Trigonal Co3Cu4 from first principles

The starting structure is that of Cu (Fm-3m), with 3/7 of the Cu replaced by Co in one ordered arrangement.

Structure relaxed by PBEsol in the program VASP. Relaxed separately: the machine-learned potential PET-OMat-S.

Computing times, on virtual CPUs of a shared server
Method | k-points | One run
PBEsol (VASP) | 16×16×16 | 5.8 min on 16 CPUs
PET-OMat-S | n/a | under 1 s on 1 CPU
One run is the wall time to compute the 7-atom cell from scratch, at fixed geometry with those k-points, plus any analysis of its bands, orbitals and charges, which differs between methods.

The density of states is a broadened average over interpolated bands, and can be 20% or more from the value at the Fermi level itself. The spins were started parallel, and another order may lie lower.

The crystal is trigonal, R-3m (No. 166, hexagonal axes), with a = 2.467 Å, c = 43.535 Å. Its sites are Co 6c (0, 0, 0.0716), 3b (0, 0, 1/2); Cu 6c (0, 0, 0.2142), 6c (0, 0, 0.3574).

At 0 K, PET-OMat-S finds no imaginary vibration at the zone centre. In PBEsol it is unstable against its elements.

Property | PBEsol | PET-OMat-S
Formation energy (eV/atom) | 0.128 | 0.121
Spin moment per atom (μB) | 0.66 | n/a
Volume per atom (Å³) | 10.93 | 11.37
Bulk modulus (GPa) | n/a | 163
Density of states at E_F (states/eV per atom) | 0.93 | n/a

It has no band gap in PBEsol, and the states at the Fermi level are mainly Co d.